Crystal record: NaGaSSe (I212121)

This crystal was derived from AgGaSSe (I212121) by replacing Ag by Na.

How was it computed?
r2SCAN: meta-GGA DFT (our DFT code), gave the structure
HSE06: hybrid DFT (VASP), relaxed for itself
PBEsol: plane-wave DFT (our DFT code), relaxed for itself

Computing times, on virtual CPUs of a shared AMD EPYC server
Method | k-points | One run
r2SCAN (our DFT code) | 6×6×6 | 92 s on 1 CPU
PBEsol (our DFT code) | 6×6×6 | 58 s on 1 CPU
r2SCAN+SOC (our DFT code) | 6×6×6 | 96 s on 2 CPUs
OFR2 (VASP) | 6×6×6 | not given
HISS (our DFT code) | 3×3×3 | 73 s on 1 CPU
HSE06 (VASP) | 3×3×3 | not given
One run is the wall time to compute the 8-atom cell from scratch, at fixed geometry with those k-points, plus any analysis of its bands, orbitals and charges, which differs between methods. Semilocal runs correct the energies, forces and stresses of HISS (our DFT code) and HSE06 (VASP) for a coarse k-mesh, and a single run's time leaves them out.

The cell's proportions changed by 32% as it relaxed. The formation energy's elemental references include the S8 molecule. The HSE06 k-mesh is coarse, which can put its gap about 0.05 eV off.

Where are the atoms?
The crystal is orthorhombic (I212121). Its primitive cell in extended XYZ format, in Å:
8
Lattice="-3.197 3.2726 4.6764 3.197 -3.2726 4.6764 3.197 3.2726 -4.6764" pbc="T T T"
S 1.599 0.447 0
S 1.599 -0.447 4.676
Ga 3.197 1.636 1.121
Ga 3.197 -1.636 3.555
Se 1.927 3.273 2.338
Se 4.467 0 2.338
Na 0 4.909 0.946
Na 0 1.636 3.731

What is known of its stability?
At 0 K, r2SCAN finds no imaginary vibration at the zone centre, though the machine-learned potential SevenNet-0 finds it unstable, with imaginary vibration in a supercell of 64 atoms (down to 30i cm⁻¹).

What does the calculation predict?
Band gap (eV): r2SCAN gives 2.82, HSE06 gives 3.33, PBEsol gives 2.15
Formation energy (eV/atom): r2SCAN gives −1.081, HSE06 gives −1.024, PBEsol gives −0.897
Volume per atom (Å³): r2SCAN gives 24.46, HSE06 gives 24.71, PBEsol gives 24.17
Mean static permittivity: PBEsol gives 9.1
Bulk modulus (GPa): PBEsol gives 32
Harmonic-mean electron mass (m_e): r2SCAN gives 0.271, HSE06 gives 0.257, PBEsol gives 0.233

In r2SCAN the gap is direct; the valence edge is mainly Se p and S p.